Crystal record: LaAg2 (Fd-3m)

The starting structure is that of Mg2La (Fd-3m), with Mg replaced by Ag.

GPAW relaxed the cell in PBEsol, with GPAW's PBE PAW data sets, plane waves to 500 eV, Gaussian smearing of 0.1 eV. A copy was also relaxed with the machine-learned potential PET-OMAD-S.

Computing times, on virtual CPUs of a shared server
Method | k-points | One run
PBEsol (GPAW) | 9×9×9 | 2.4 min on 2 CPUs
TPSS (VASP) | 9×9×9 | not given
PET-OMAD-S | n/a | under 1 s on 1 CPU
One run is the wall time to compute the 6-atom cell from scratch, at fixed geometry with those k-points, plus any analysis of its bands, orbitals and charges, which differs between methods.

The density of states is a broadened average over interpolated bands, and can be 20% or more from the value at the Fermi level itself. The k-mesh alone can make changes of about 3% in the density of states, so its trend here is hardly resolved.

Method | Formation energy (eV/atom) | Volume per atom (Å³) | Bulk modulus (GPa) | Density of states within 0.4 eV of E_F (states/eV per atom)
PBEsol | −0.175 | 22.05 | n/a | 0.99
PET-OMAD-S | −0.268 | 22.20 | 71 | n/a

It has no band gap in PBEsol.

At 0 K, local-orbital vdW-DF-C09 in the program SIESTA finds no imaginary vibration at the zone centre.

The crystal is cubic (Fd-3m). Its primitive cell in POSCAR format:
LaAg2
1.0
0 4.0445 4.0445
4.0445 0 4.0445
4.0445 4.0445 0
Ag La
4 2
Direct
0.125 0.125 0.625
0.125 0.625 0.125
0.125 0.125 0.125
0.625 0.125 0.125
0.75 0.75 0.75
0.5 0.5 0.5